Crystal record: LuGaO3 (C2/m)

The starting structure is that of Ga2O3 (C2/m), with half of the Ga replaced by Lu in one ordered arrangement.

How was it computed?
The geometry is from PBEsol (our DFT code, 420 eV cutoff) under symmetry constraints. Single-point runs followed with the hybrid HSE06 (our DFT code). Values from the machine-learned potential MACE-MPA-0 and r2SCAN (our DFT code) follow a separate relaxation.

Computing times, on virtual CPUs of a shared Intel Xeon (Granite Rapids) server
Method | k-points | One run
PBEsol (our DFT code) | 8×4×8 | 54 s on 2 CPUs
r2SCAN (our DFT code) | 8×4×8 | 30 s on 2 CPUs
HSE06 (our DFT code) | 4×3×4 | 2.2 min on 2 CPUs
MACE-MPA-0 | n/a | under 1 s on 1 CPU
One run is the wall time to compute the 10-atom cell from scratch, at fixed geometry with those k-points, plus any analysis of its bands, orbitals and charges, which differs between methods.

Where are the atoms?
The crystal is monoclinic (C2/m). Its primitive cell in extended XYZ format, in Å:
10
Lattice="0 3.2884 0 -1.3241 0 5.9357 6.5591 -1.6442 0.1678" pbc="T T T"
O -0.739 1.644 4.435
O 5.974 0 1.668
O 3.727 1.644 2.651
O 1.508 0 3.452
O 1.91 0 0.567
O 3.325 1.644 5.537
Ga 5.081 1.644 1.376
Ga 0.154 0 4.728
Lu 3.66 0 4.212
Lu 1.575 1.644 1.892

Lu has 6 O at 2.14 to 2.28 Å; Ga has 4 O at 1.83 to 1.89 Å.

What does the calculation predict?
Property | PBEsol | HSE06 | MACE-MPA-0 | r2SCAN
Band gap (eV) | 2.78 | 4.70 | n/a | 3.46
Formation energy (eV/atom) | −2.752 | n/a | −2.947 | −2.965
Volume per atom (Å³) | 12.88 | n/a | 13.08 | 12.93
Bulk modulus (GPa) | 140 | n/a | 132 | n/a
Harmonic-mean electron mass (m_e) | 0.339 | n/a | n/a | 0.363
Harmonic-mean hole mass (m_e) | 1.15 | n/a | n/a | 1.27
Shear modulus (GPa) | 57 | n/a | 59 | n/a

In PBEsol the valence edge is mainly O p; the conduction edge is mainly Ga s and O s. In VASP, PBEsol gives a harmonic-mean hole mass of 2.30 m_e.

What is known of its stability?
At 0 K, PBEsol finds no imaginary vibration at the zone centre.